Trigonal Zr3Co4Zn from first principles

Zr3Co4Zn was modelled from Ti3Co4Zn (R-3m) by replacing Ti by Zr.

r2SCAN: meta-GGA DFT (our DFT code), gave the structure
PBEsol: plane-wave DFT (our DFT code), relaxed for itself
MACE-MPA-0: machine-learned potential, relaxed for itself
LDA: plane-wave DFT (VASP), at the r2SCAN geometry

Computing times, on virtual CPUs of a shared AMD EPYC server
Method | k-points | One run
r2SCAN (our DFT code) | 11×11×11 | 1.9 min on 2 CPUs
PBEsol (our DFT code) | 11×11×11 | 3.2 min on 1 CPU
LDA (VASP) | 11×11×11 | not given
r2SCAN+rVV10 (our DFT code) | 11×11×11 | 71 s on 2 CPUs
MACE-MPA-0 | n/a | under 1 s on 1 CPU
PBEsol+DMFT (w2dynamics) | 10×10×10 | not given
One run is the wall time to compute the 8-atom cell from scratch, at fixed geometry with those k-points, plus any analysis of its bands, orbitals and charges, which differs between methods. DMFT's k-points and times are for primitive cells, which can have fewer atoms, and one run covers its bands and all the iterations of its loop.

r2SCAN tends to overstate a metal's moments. The density of states is a broadened average over interpolated bands, and can be 20% or more from the value at the Fermi level itself. The spins were started parallel, and another order may lie lower.

Trigonal, R-3m (No. 166, hexagonal axes), with a = 4.394 Å, c = 21.695 Å
Zr 3a (0, 0, 0), 6c (0, 0, 0.2422)
Co 6c (0, 0, 0.1222), 6c (0, 0, 0.3742)
Zn 3b (0, 0, 1/2)

At 0 K, r2SCAN finds no imaginary vibration at the zone centre.

Property | Method and value
Formation energy (eV/atom) | r2SCAN gives −0.280, PBEsol gives −0.301, MACE-MPA-0 gives −0.292
Spin moment per atom (μB) | r2SCAN gives 0.29, PBEsol gives 0.25, LDA gives 0.17
Volume per atom (Å³) | r2SCAN gives 15.11, PBEsol gives 14.48, MACE-MPA-0 gives 15.01
Bulk modulus (GPa) | PBEsol gives 161, MACE-MPA-0 gives 143
Density of states at E_F (states/eV per atom) | r2SCAN gives 0.41, PBEsol gives 0.59, LDA gives 0.85
Shear modulus (GPa) | PBEsol gives 57, MACE-MPA-0 gives 50
Debye temperature from elasticity (K) | PBEsol gives 362, MACE-MPA-0 gives 339
Highest phonon at Γ (cm⁻¹) | r2SCAN gives 231, PBEsol gives 230, MACE-MPA-0 gives 212

It has no band gap in r2SCAN, and the states at the Fermi level are mainly Zr d and Co d. The hybrid HSE06 in our DFT code has no result, as its electronic state failed the program's own checks. Dynamical mean-field theory (PBEsol+DMFT in w2dynamics; U = 7.3 eV and J = 0.88 eV on Co d) describes the paramagnet at 600 K. Such results depend on U and J. The paramagnet is a Fermi liquid. It has a mass enhancement of 1.8 and no large unscreened d moment.